Relaxed structures: PbSe

Superlattices of PbSe and PbS were built with (001) interfaces. Each has n planes of Se and then n of S, and n was varied. Each stands free: its atoms and lattice relaxed, so the two kinds of layer share one in-plane lattice. The two pure crystals are given unstrained, in the same structure.

PbSe (Fm-3m), relaxed in PBEsol (our DFT code):
{"group": "Fm-3m", "cell": {"a": 6.102}, "sites": [["Pb", "4a", 0, 0, 0], ["Se", "4b", 0, 0, 0.5]]}

PbSe (Fm-3m), relaxed in HISS (our DFT code):
{"group": "Fm-3m", "cell": {"a": 6.154}, "sites": [["Pb", "4a", 0, 0, 0], ["Se", "4b", 0, 0, 0.5]]}

Pb2SeS (P4/mmm), 1 + 1 superlattice, relaxed in PBEsol (our DFT code):
{"group": "P4/mmm", "cell": {"a": 4.248, "c": 6.004}, "sites": [["Pb", "1a", 0, 0, 0], ["Pb", "1d", 0.5, 0.5, 0.5], ["S", "1c", 0.5, 0.5, 0], ["Se", "1b", 0, 0, 0.5]]}

Pb2SeS (P4/mmm), 1 + 1 superlattice, relaxed in LDA (GPAW):
{"group": "P4/mmm", "cell": {"a": 4.201, "c": 5.937}, "sites": [["Pb", "1a", 0, 0, 0], ["Pb", "1d", 0.5, 0.5, 0.5], ["S", "1c", 0.5, 0.5, 0], ["Se", "1b", 0, 0, 0.5]]}

Pb2SeS (P4/mmm), 1 + 1 superlattice, relaxed in r2SCAN (our DFT code):
{"group": "P4/mmm", "cell": {"a": 4.3, "c": 6.078}, "sites": [["Pb", "1a", 0, 0, 0], ["Pb", "1d", 0.5, 0.5, 0.5], ["S", "1c", 0.5, 0.5, 0], ["Se", "1b", 0, 0, 0.5]]}

Pb2SeS (P4/mmm), 1 + 1 superlattice, relaxed in HISS (our DFT code):
{"group": "P4/mmm", "cell": {"a": 4.279, "c": 6.062}, "sites": [["Pb", "1a", 0, 0, 0], ["Pb", "1d", 0.5, 0.5, 0.5], ["S", "1c", 0.5, 0.5, 0], ["Se", "1b", 0, 0, 0.5]]}

Pb2SeS (P4/mmm), 1 + 1 superlattice, relaxed in HSE06 (VASP):
{"group": "P4/mmm", "cell": {"a": 4.293, "c": 6.08}, "sites": [["Pb", "1a", 0, 0, 0], ["Pb", "1d", 0.5, 0.5, 0.5], ["S", "1c", 0.5, 0.5, 0], ["Se", "1b", 0, 0, 0.5]]}

Pb2SeS (P4/nmm), 2 + 2 superlattice, relaxed in PBEsol (our DFT code):
{"group": "P4/nmm", "origin": 2, "cell": {"a": 4.245, "c": 12.032}, "sites": [["Pb", "2c", 0.25, 0.25, 0.1204], ["Pb", "2c", 0.25, 0.25, 0.6302], ["S", "2c", 0.25, 0.25, 0.8775], ["Se", "2c", 0.25, 0.25, 0.3749]]}

Pb2SeS (P4/nmm), 2 + 2 superlattice, relaxed in r2SCAN (our DFT code):
{"group": "P4/nmm", "origin": 2, "cell": {"a": 4.297, "c": 12.173}, "sites": [["Pb", "2c", 0.25, 0.25, 0.1203], ["Pb", "2c", 0.25, 0.25, 0.6303], ["S", "2c", 0.25, 0.25, 0.8771], ["Se", "2c", 0.25, 0.25, 0.3739]]}

Pb2SeS (P4/nmm), 2 + 2 superlattice, relaxed in HISS (our DFT code):
{"group": "P4/nmm", "origin": 2, "cell": {"a": 4.286, "c": 12.089}, "sites": [["Pb", "2c", 0.25, 0.25, 0.1196], ["Pb", "2c", 0.25, 0.25, 0.6293], ["S", "2c", 0.25, 0.25, 0.8784], ["Se", "2c", 0.25, 0.25, 0.3751]]}

Pb2SeS (P4/nmm), 2 + 2 superlattice, relaxed in HSE06 (VASP):
{"group": "P4/nmm", "origin": 2, "cell": {"a": 4.299, "c": 12.126}, "sites": [["Pb", "2c", 0.25, 0.25, 0.1198], ["Pb", "2c", 0.25, 0.25, 0.6295], ["S", "2c", 0.25, 0.25, 0.8779], ["Se", "2c", 0.25, 0.25, 0.3747]]}

Pb2SeS (P4/nmm), 2 + 2 superlattice, relaxed in LDA (CP2K):
{"group": "P4/nmm", "origin": 2, "cell": {"a": 4.173, "c": 11.836}, "sites": [["Pb", "2c", 0.25, 0.25, 0.1211], ["Pb", "2c", 0.25, 0.25, 0.6312], ["S", "2c", 0.25, 0.25, 0.8743], ["Se", "2c", 0.25, 0.25, 0.372]]}

Pb2SeS (P4/mmm), 3 + 3 superlattice, relaxed in PBEsol (our DFT code):
{"group": "P4/mmm", "cell": {"a": 4.249, "c": 18.002}, "sites": [["Pb", "1b", 0, 0, 0.5], ["Pb", "1c", 0.5, 0.5, 0], ["Pb", "2g", 0, 0, 0.1623], ["Pb", "2h", 0.5, 0.5, 0.3287], ["S", "1a", 0, 0, 0], ["S", "2h", 0.5, 0.5, 0.1637], ["Se", "1d", 0.5, 0.5, 0.5], ["Se", "2g", 0, 0, 0.3307]]}

Pb2SeS (P4/mmm), 3 + 3 superlattice, relaxed in r2SCAN (our DFT code):
{"group": "P4/mmm", "cell": {"a": 4.301, "c": 18.222}, "sites": [["Pb", "1b", 0, 0, 0.5], ["Pb", "1c", 0.5, 0.5, 0], ["Pb", "2g", 0, 0, 0.1622], ["Pb", "2h", 0.5, 0.5, 0.3286], ["S", "1a", 0, 0, 0], ["S", "2h", 0.5, 0.5, 0.1635], ["Se", "1d", 0.5, 0.5, 0.5], ["Se", "2g", 0, 0, 0.3305]]}

Pb2SeS (P4/mmm), 3 + 3 superlattice, relaxed in HISS (our DFT code):
{"group": "P4/mmm", "cell": {"a": 4.285, "c": 18.139}, "sites": [["Pb", "1b", 0, 0, 0.5], ["Pb", "1c", 0.5, 0.5, 0], ["Pb", "2g", 0, 0, 0.1621], ["Pb", "2h", 0.5, 0.5, 0.3286], ["S", "1a", 0, 0, 0], ["S", "2h", 0.5, 0.5, 0.1635], ["Se", "1d", 0.5, 0.5, 0.5], ["Se", "2g", 0, 0, 0.3305]]}

Pb2SeS (P4/mmm), 3 + 3 superlattice, relaxed in HSE06 (VASP):
{"group": "P4/mmm", "cell": {"a": 4.298, "c": 18.193}, "sites": [["Pb", "1b", 0, 0, 0.5], ["Pb", "1c", 0.5, 0.5, 0], ["Pb", "2g", 0, 0, 0.1622], ["Pb", "2h", 0.5, 0.5, 0.3286], ["S", "1a", 0, 0, 0], ["S", "2h", 0.5, 0.5, 0.1635], ["Se", "1d", 0.5, 0.5, 0.5], ["Se", "2g", 0, 0, 0.3305]]}

Pb2SeS (P4/mmm), 3 + 3 superlattice, relaxed in LDA (CP2K):
{"group": "P4/mmm", "cell": {"a": 4.178, "c": 17.707}, "sites": [["Pb", "1b", 0, 0, 0.5], ["Pb", "1c", 0.5, 0.5, 0], ["Pb", "2g", 0, 0, 0.1622], ["Pb", "2h", 0.5, 0.5, 0.3286], ["S", "1a", 0, 0, 0], ["S", "2h", 0.5, 0.5, 0.1639], ["Se", "1d", 0.5, 0.5, 0.5], ["Se", "2g", 0, 0, 0.3309]]}

PbS (Fm-3m), relaxed in PBEsol (our DFT code):
{"group": "Fm-3m", "cell": {"a": 5.902}, "sites": [["Pb", "4a", 0, 0, 0], ["S", "4b", 0, 0, 0.5]]}

PbS (Fm-3m), relaxed in HISS (our DFT code):
{"group": "Fm-3m", "cell": {"a": 5.951}, "sites": [["Pb", "4a", 0, 0, 0], ["S", "4b", 0, 0, 0.5]]}
